Computed properties of Zn3HgS2Se2 (Cm)

Zn3HgS2Se2 was modelled from Cd3HgS2Se2 (Cm; itself made from CdS by substitution) by replacing Cd by Zn.

Method
The geometry is from r2SCAN (VASP, 450 eV cutoff) under symmetry constraints. Single-point runs followed with the hybrid HSE06@PBE (GPAW). Values from PBE (VASP) follow a separate relaxation.

Computing times, on virtual CPUs of a shared server
Method | k-points | One run
r2SCAN (VASP) | 6×4×6 | not given
r2SCAN (GPAW) | 6×4×6 | 9.8 min on 8 CPUs
PBE (VASP) | 6×4×6 | not given
GLLB-SC (GPAW) | 6×4×6 | 3.3 min on 2 CPUs
HSE06@PBE (GPAW) | 4×2×4 | 6.2 min on 2 CPUs
One run is the wall time to compute the 8-atom cell from scratch, at fixed geometry with those k-points, plus any analysis of its bands, orbitals and charges, which differs between methods.

Spin-orbit coupling is left out of the properties listed below, though the crystal holds Hg. The formation energy's elemental references include the S8 molecule.

Structure
The crystal is monoclinic (Cm). Its primitive cell in POSCAR format:
Zn3HgS2Se2
1.0
0 3.9698 0
-3.2461 0 6.1251
4.1819 -1.9849 6.1686
S Se Zn Hg
2 2 3 1
Direct
0.5671 0.0934 0.1343
0.3107 0.0074 0.6214
0.0475 0.6212 0.0951
0.8263 0.5255 0.6526
0.7496 0.9233 0.4991
0.4902 0.8553 0.9803
0.0105 0.3078 0.0211
0.2441 0.4202 0.4883

Hg has 1 S at 2.55 and 3 Se at 2.59 to 2.61 Å.

Stability
At 0 K, the machine-learned potential PET-OMat-S finds no imaginary vibration in a supercell of 16 atoms.

Properties
Property | r2SCAN | HSE06@PBE | PBE
Band gap (eV) | 1.16 | 1.62 | 0.59
Formation energy (eV/atom) | −0.699 | n/a | −0.567
Volume per atom (Å³) | 22.65 | n/a | 23.47
Harmonic-mean electron mass (m_e) | 0.122 | n/a | 0.081
Harmonic-mean hole mass (m_e) | 0.37 | n/a | 0.26

In r2SCAN the gap is direct.